Relaxed structures: Ga3AlAs4

In Ga3AlAs4, every As atom was replaced by N, P or Sb. Each began in the structure of Ga3AlAs4, and the atoms and the lattice relaxed within its symmetry.

Ga3AlAs4 (P3m1), relaxed in PBEsol+D3 (GPAW):
{"group": "P3m1", "cell": {"a": 3.988, "c": 13.151}, "sites": [["Al", "1a", 0, 0, 0.2495], ["As", "1a", 0, 0, 0.4364], ["As", "1a", 0, 0, 0.937], ["As", "1c", "2/3", "1/3", 0.1874], ["As", "1c", "2/3", "1/3", 0.687], ["Ga", "1a", 0, 0, 0.7501], ["Ga", "1c", "2/3", "1/3", 0.0004], ["Ga", "1c", "2/3", "1/3", 0.5002]]}

Ga3AlN4 (P3m1), relaxed in PBEsol+D3 (GPAW):
{"group": "P3m1", "cell": {"a": 3.186, "c": 10.362}, "sites": [["Al", "1a", 0, 0, 0.2486], ["Ga", "1a", 0, 0, 0.7493], ["Ga", "1c", "2/3", "1/3", 0.0034], ["Ga", "1c", "2/3", "1/3", 0.4958], ["N", "1a", 0, 0, 0.4309], ["N", "1a", 0, 0, 0.9395], ["N", "1c", "2/3", "1/3", 0.1945], ["N", "1c", "2/3", "1/3", 0.6859]]}

Ga3AlP4 (P3m1), relaxed in PBEsol+D3 (GPAW):
{"group": "P3m1", "cell": {"a": 3.846, "c": 12.685}, "sites": [["Al", "1a", 0, 0, 0.2496], ["Ga", "1a", 0, 0, 0.7501], ["Ga", "1c", "2/3", "1/3", 0.0005], ["Ga", "1c", "2/3", "1/3", 0.5001], ["P", "1a", 0, 0, 0.4361], ["P", "1a", 0, 0, 0.937], ["P", "1c", "2/3", "1/3", 0.1876], ["P", "1c", "2/3", "1/3", 0.6869]]}

Ga3AlSb4 (P3m1), relaxed in PBEsol+D3 (GPAW):
{"group": "P3m1", "cell": {"a": 4.294, "c": 14.155}, "sites": [["Al", "1a", 0, 0, 0.2498], ["Ga", "1a", 0, 0, 0.7501], ["Ga", "1c", "2/3", "1/3", 0.5009], ["Ga", "1c", "2/3", "1/3", 0.9994], ["Sb", "1a", 0, 0, 0.4377], ["Sb", "1a", 0, 0, 0.9367], ["Sb", "1c", "2/3", "1/3", 0.1861], ["Sb", "1c", "2/3", "1/3", 0.6874]]}

Ga3AlP4 (P3m1), held on the lattice of Ga3AlAs4, relaxed in PBEsol+D3 (GPAW):
{"group": "P3m1", "cell": {"a": 3.988, "c": 13.151}, "sites": [["Al", "1a", 0, 0, 0.2494], ["Ga", "1a", 0, 0, 0.7499], ["Ga", "1c", "2/3", "1/3", 0.0003], ["Ga", "1c", "2/3", "1/3", 0.4999], ["P", "1a", 0, 0, 0.4363], ["P", "1a", 0, 0, 0.9372], ["P", "1c", "2/3", "1/3", 0.1878], ["P", "1c", "2/3", "1/3", 0.6871]]}
